WMnB8 (P2/m)

WMnB8 was built from CrMnB8 (P2/m; itself made from MnB4 by substitution) by replacing Cr by W.

The geometry is from PBE (VASP, 520 eV cutoff) under symmetry constraints. Values from the machine-learned potential PET-OMat-S follow a separate relaxation.

Computing times, on virtual CPUs of a shared server
Method | k-points | One run
PBE (VASP) | 6×10×6 | not given
MS2 (GPAW) | 6×10×6 | 5.6 min on 6 CPUs
PET-OMat-S | n/a | under 1 s on 1 CPU
One run is the wall time to compute the 10-atom cell from scratch, at fixed geometry with those k-points, plus any analysis of its bands, orbitals and charges, which differs between methods.

The density of states is a broadened average over interpolated bands, and can be 20% or more from the value at the Fermi level itself. The formation energy's elemental references include antiferromagnetic fcc Mn. Bulk WMnB8 was computed with parallel spins. At its relaxed geometry under PBE, one antiparallel start ends about 50 meV per magnetic atom higher, and no other order was tried.

data_WMnB8
_symmetry_space_group_name_H-M 'P2/m'
_symmetry_Int_Tables_number 10
_cell_length_a 4.834
_cell_length_b 2.97
_cell_length_c 5.586
_cell_angle_alpha 90
_cell_angle_beta 90.01
_cell_angle_gamma 90
loop_
_atom_site_label
_atom_site_fract_x
_atom_site_fract_y
_atom_site_fract_z
B1 0.3239 0.5 0.1525
B2 0.193 0 0.6416
B3 0.7015 0.5 0.1745
B4 0.2209 0 0.339
W1 0 0 0
Mn1 0.5 0.5 0.5

Formation energy (eV/atom): PBE gives −0.181, PET-OMat-S gives −0.160
Spin moment per atom (μB): PBE gives 0.06
Volume per atom (Å³): PBE gives 8.02, PET-OMat-S gives 7.95
Bulk modulus (GPa): PET-OMat-S gives 238
Density of states at E_F (states/eV per atom): PBE gives 0.13

It has no band gap in PBE.

At 0 K, PET-OMat-S finds no imaginary vibration in a supercell of 40 atoms.